Relaxed structures: SrCd2As2

A uniaxial stress strained SrCd2As2 along [0001]. Positive strain is tensile. Indices refer to the conventional cell of the ordered crystal (P-3m1). The atoms and the rest of the lattice relaxed, so that the only stress is the imposed one.

SrCd2As2 (P-3m1), relaxed in r2SCAN (VASP):
{"group": "P-3m1", "cell": {"a": 4.48, "c": 7.452}, "sites": [["As", "2d", "1/3", "2/3", 0.251], ["Cd", "2d", "1/3", "2/3", 0.6321], ["Sr", "1a", 0, 0, 0]]}

SrCd2As2 (P-3m1), relaxed in PBEsol+D3 (GPAW):
{"group": "P-3m1", "cell": {"a": 4.394, "c": 7.249}, "sites": [["As", "2d", "1/3", "2/3", 0.2473], ["Cd", "2d", "1/3", "2/3", 0.6324], ["Sr", "1a", 0, 0, 0]]}

SrCd2As2 (P-3m1), relaxed in TPSS (VASP):
{"group": "P-3m1", "cell": {"a": 4.502, "c": 7.45}, "sites": [["As", "2d", "1/3", "2/3", 0.2486], ["Cd", "2d", "1/3", "2/3", 0.63], ["Sr", "1a", 0, 0, 0]]}

SrCd2As2 (P-3m1), relaxed in LDA (SIESTA):
{"group": "P-3m1", "cell": {"a": 4.397, "c": 7.233}, "sites": [["As", "2d", "1/3", "2/3", 0.2469], ["Cd", "2d", "1/3", "2/3", 0.6309], ["Sr", "1a", 0, 0, 0]]}

SrCd2As2 (P-3m1), -0.8% uniaxial strain along [0001], relaxed in r2SCAN (VASP):
{"group": "P-3m1", "cell": {"a": 4.488, "c": 7.391}, "sites": [["As", "2d", "1/3", "2/3", 0.2503], ["Cd", "2d", "1/3", "2/3", 0.6328], ["Sr", "1a", 0, 0, 0]]}

SrCd2As2 (P-3m1), -0.8% uniaxial strain along [0001], relaxed in PBEsol (VASP):
{"group": "P-3m1", "cell": {"a": 4.449, "c": 7.281}, "sites": [["As", "2d", "1/3", "2/3", 0.2478], ["Cd", "2d", "1/3", "2/3", 0.6329], ["Sr", "1a", 0, 0, 0]]}

SrCd2As2 (P-3m1), -0.8% uniaxial strain along [0001], relaxed in TPSS (VASP):
{"group": "P-3m1", "cell": {"a": 4.51, "c": 7.39}, "sites": [["As", "2d", "1/3", "2/3", 0.2478], ["Cd", "2d", "1/3", "2/3", 0.6308], ["Sr", "1a", 0, 0, 0]]}

SrCd2As2 (P-3m1), -0.8% uniaxial strain along [0001], relaxed in LDA (SIESTA):
{"group": "P-3m1", "cell": {"a": 4.405, "c": 7.175}, "sites": [["As", "2d", "1/3", "2/3", 0.2461], ["Cd", "2d", "1/3", "2/3", 0.6318], ["Sr", "1a", 0, 0, 0]]}

SrCd2As2 (P-3m1), +0.8% uniaxial strain along [0001], relaxed in r2SCAN (VASP):
{"group": "P-3m1", "cell": {"a": 4.473, "c": 7.511}, "sites": [["As", "2d", "1/3", "2/3", 0.2517], ["Cd", "2d", "1/3", "2/3", 0.6316], ["Sr", "1a", 0, 0, 0]]}

SrCd2As2 (P-3m1), +0.8% uniaxial strain along [0001], relaxed in PBEsol (VASP):
{"group": "P-3m1", "cell": {"a": 4.434, "c": 7.398}, "sites": [["As", "2d", "1/3", "2/3", 0.2494], ["Cd", "2d", "1/3", "2/3", 0.6315], ["Sr", "1a", 0, 0, 0]]}

SrCd2As2 (P-3m1), +0.8% uniaxial strain along [0001], relaxed in TPSS (VASP):
{"group": "P-3m1", "cell": {"a": 4.495, "c": 7.509}, "sites": [["As", "2d", "1/3", "2/3", 0.2494], ["Cd", "2d", "1/3", "2/3", 0.6293], ["Sr", "1a", 0, 0, 0]]}

SrCd2As2 (P-3m1), +0.8% uniaxial strain along [0001], relaxed in LDA (SIESTA):
{"group": "P-3m1", "cell": {"a": 4.389, "c": 7.291}, "sites": [["As", "2d", "1/3", "2/3", 0.2477], ["Cd", "2d", "1/3", "2/3", 0.6301], ["Sr", "1a", 0, 0, 0]]}

SrCd2As2 (P-3m1), +1.6% uniaxial strain along [0001], relaxed in r2SCAN (VASP):
{"group": "P-3m1", "cell": {"a": 4.466, "c": 7.57}, "sites": [["As", "2d", "1/3", "2/3", 0.2523], ["Cd", "2d", "1/3", "2/3", 0.631], ["Sr", "1a", 0, 0, 0]]}

SrCd2As2 (P-3m1), +1.6% uniaxial strain along [0001], relaxed in PBEsol (VASP):
{"group": "P-3m1", "cell": {"a": 4.427, "c": 7.457}, "sites": [["As", "2d", "1/3", "2/3", 0.2502], ["Cd", "2d", "1/3", "2/3", 0.6308], ["Sr", "1a", 0, 0, 0]]}

SrCd2As2 (P-3m1), +1.6% uniaxial strain along [0001], relaxed in PBEsol+D3 (GPAW):
{"group": "P-3m1", "cell": {"a": 4.38, "c": 7.365}, "sites": [["As", "2d", "1/3", "2/3", 0.2489], ["Cd", "2d", "1/3", "2/3", 0.6307], ["Sr", "1a", 0, 0, 0]]}

SrCd2As2 (P-3m1), +1.6% uniaxial strain along [0001], relaxed in TPSS (VASP):
{"group": "P-3m1", "cell": {"a": 4.488, "c": 7.568}, "sites": [["As", "2d", "1/3", "2/3", 0.2501], ["Cd", "2d", "1/3", "2/3", 0.6286], ["Sr", "1a", 0, 0, 0]]}

SrCd2As2 (P-3m1), +1.6% uniaxial strain along [0001], relaxed in LDA (SIESTA):
{"group": "P-3m1", "cell": {"a": 4.382, "c": 7.349}, "sites": [["As", "2d", "1/3", "2/3", 0.2485], ["Cd", "2d", "1/3", "2/3", 0.6293], ["Sr", "1a", 0, 0, 0]]}

SrCd2As2 (P-3m1), +1.6% uniaxial strain along [0001], other dimensions held, relaxed in r2SCAN (VASP):
{"group": "P-3m1", "cell": {"a": 4.481, "c": 7.57}, "sites": [["As", "2d", "1/3", "2/3", 0.2525], ["Cd", "2d", "1/3", "2/3", 0.6312], ["Sr", "1a", 0, 0, 0]]}

SrCd2As2 (P-3m1), +1.6% uniaxial strain along [0001], other dimensions held, relaxed in PBEsol (VASP):
{"group": "P-3m1", "cell": {"a": 4.441, "c": 7.457}, "sites": [["As", "2d", "1/3", "2/3", 0.2505], ["Cd", "2d", "1/3", "2/3", 0.6311], ["Sr", "1a", 0, 0, 0]]}

SrCd2As2 (P-3m1), +1.6% uniaxial strain along [0001], other dimensions held, relaxed in TPSS (VASP):
{"group": "P-3m1", "cell": {"a": 4.502, "c": 7.568}, "sites": [["As", "2d", "1/3", "2/3", 0.2504], ["Cd", "2d", "1/3", "2/3", 0.6289], ["Sr", "1a", 0, 0, 0]]}

SrCd2As2 (P-3m1), +1.6% uniaxial strain along [0001], other dimensions held, relaxed in LDA (SIESTA):
{"group": "P-3m1", "cell": {"a": 4.397, "c": 7.349}, "sites": [["As", "2d", "1/3", "2/3", 0.2487], ["Cd", "2d", "1/3", "2/3", 0.6295], ["Sr", "1a", 0, 0, 0]]}
